Relaxed structures: La3Pd4Ge4

In La3Pd4Ge4, one Ge atom in 12 (5-fold site) was replaced by Si, Ga or As. All runs used one cell of 33 atoms, in which the atoms and the lattice relaxed.

La3Pd4Ge4 (C2/m), relaxed in PBEsol:
{"group": "C2/m", "cell": {"a": 5.989, "b": 25.18, "c": 4.146, "beta": 133.35}, "sites": [["Ge", "4g", 0, 0.4505, 0], ["Ge", "4h", 0, 0.1958, 0.5], ["La", "2a", 0, 0, 0], ["La", "4h", 0, 0.3524, 0.5], ["Pd", "4g", 0, 0.2503, 0], ["Pd", "4h", 0, 0.0969, 0.5]]}

Si substituting for Ge (5-fold site) in La3Pd4Ge4 (C2/m), 1 in 12, relaxed in PBEsol:
33
Lattice="-4.1331 4.3353 0 -8.3105 -4.3786 0 2.0665 -2.1677 12.5586" pbc="T T T"
La -8.315 -4.373 0.008
La -8.292 -0.035 0.008
La -4.148 -0.014 0.003
Ge -6.214 2.153 1.242
Ge -10.381 -2.189 1.254
Ge -6.226 -2.218 1.254
Pd -6.211 -0.027 2.428
Pd -2.085 -0.002 2.428
Pd -10.37 -0.036 2.537
La -8.303 -2.204 3.707
La -4.156 -2.196 3.713
La -4.14 2.167 3.713
Ge -6.22 -0.028 4.92
Ge -2.076 -0.001 4.92
Si -6.237 -4.371 4.958
Pd -8.275 -4.373 6.243
Pd -10.372 -2.168 6.241
Pd -6.234 -2.24 6.241
Pd -8.331 -0.034 6.243
Pd -2.081 -2.182 6.276
Pd -4.148 -0.014 6.296
Ge -8.303 -2.204 7.631
Ge -4.163 -2.197 7.63
Ge -4.132 2.168 7.63
La -6.223 -0.023 8.845
La -2.072 -0.006 8.845
La -6.237 -4.371 8.853
Pd -8.303 -2.204 10.119
Pd -4.154 -2.194 10.121
Pd -0.009 -2.17 10.121
Ge -4.157 -4.369 11.32
Ge -4.148 -0.014 11.31
Ge -0.006 0.005 11.32

Ga substituting for Ge (5-fold site) in La3Pd4Ge4 (C2/m), 1 in 12, relaxed in PBEsol:
33
Lattice="-4.1274 4.3429 0 -8.3057 -4.3922 0 2.0637 -2.1715 12.5901" pbc="T T T"
La -8.293 -0.03 -0.001
La -4.144 -0.016 0
La -4.123 4.34 -0.001
Ge -6.214 -2.201 1.246
Ge -6.208 2.155 1.238
Ge -2.074 2.168 1.246
Pd -10.361 -0.041 2.448
Pd -6.233 -0.022 2.433
Pd -2.056 -0.011 2.433
La -8.297 -2.213 3.695
La -4.149 -2.183 3.71
La -4.139 2.15 3.71
Ge -6.224 -0.019 4.92
Ge -2.065 -0.014 4.92
Ga -6.234 -4.384 4.964
Pd -6.227 -2.181 6.292
Pd -2.081 -2.188 6.282
Pd -8.272 -0.032 6.328
Pd -4.144 -0.016 6.3
Pd -0.017 -0.001 6.328
Pd -2.062 2.148 6.292
Ge -8.297 -2.213 7.662
Ge -4.155 -2.194 7.654
Ge -4.134 2.161 7.654
La -6.234 -4.384 8.874
La -6.217 -0.016 8.878
La -2.072 -0.017 8.878
Pd -4.162 -2.197 10.145
Pd 0.001 -2.179 10.145
Pd -8.297 -2.213 10.153
Ge -8.299 -4.394 11.344
Ge -4.168 -4.374 11.344
Ge -4.144 -0.016 11.339

As substituting for Ge (5-fold site) in La3Pd4Ge4 (C2/m), 1 in 12, relaxed in PBEsol:
33
Lattice="-4.1499 4.3514 0 -8.304 -4.3557 0 2.075 -2.1757 12.5854" pbc="T T T"
La -4.151 -0.001 0.002
Ge -10.368 -2.189 1.243
Ge -6.239 -2.17 1.243
Ge -6.226 2.174 1.259
Pd -10.378 -0.004 2.386
Pd -6.22 -0.005 2.451
Pd -2.082 0.002 2.451
La -8.303 -2.179 3.738
La -4.162 -2.2 3.728
La -4.141 2.197 3.728
As -6.228 -4.355 4.871
Ge -6.218 -0.004 4.938
Ge -2.085 0.001 4.938
Pd -8.305 -4.352 6.303
Pd -10.37 -2.188 6.294
Pd -6.237 -2.171 6.294
Pd -2.076 -2.177 6.281
Pd -8.302 -0.007 6.303
Pd -4.151 -0.001 6.296
Ge -8.303 -2.179 7.667
Ge -4.151 -2.177 7.656
Ge -4.152 2.174 7.656
La -6.228 -4.355 8.873
La -6.233 -0.009 8.857
La -2.069 0.006 8.857
Pd -4.144 -2.173 10.145
Pd -0.009 -2.181 10.145
Pd -8.303 -2.179 10.153
Ge -4.148 -4.35 11.34
Ge -4.151 -0.001 11.346
Ge -0.004 -0.005 11.34
La -6.227 -2.179 12.583
La 2.074 -2.176 12.583

As substituting for Ge (5-fold site) in La3Pd4Ge4 (C2/m), 1 in 12, relaxed in r2SCAN:
33
Lattice="-4.2747 4.401 0 -8.5154 -4.369 0 2.1373 -2.2005 12.5795" pbc="T T T"
La -4.263 0.011 0
Ge -6.399 -2.166 1.252
Ge -6.401 2.211 1.273
Ge -2.128 2.187 1.252
Pd -10.658 0.027 2.378
Pd -6.394 0.013 2.467
Pd -2.132 0.008 2.467
La -4.271 -2.207 3.744
La -4.255 2.228 3.744
La -8.521 -2.174 3.755
As -6.384 -4.374 4.879
Ge -6.389 0.018 4.966
Ge -2.137 0.003 4.966
Pd -8.521 -4.361 6.288
Pd -6.399 -2.156 6.315
Pd -2.126 -2.19 6.307
Pd -8.521 0.013 6.288
Pd -4.263 0.011 6.266
Pd -2.128 2.177 6.315
Ge -8.521 -2.174 7.638
Ge -4.257 -2.18 7.625
Ge -4.27 2.201 7.625
La -6.405 0.005 8.837
La -2.122 0.016 8.837
La -6.384 -4.374 8.851
Pd -8.521 -2.174 10.136
Pd -4.255 -2.179 10.127
Pd 0.003 -2.201 10.127
Ge -4.254 -4.372 11.323
Ge -4.263 0.011 11.329
Ge 0.002 -0.007 11.323
La -6.39 -2.178 12.577
La -2.137 2.199 12.577
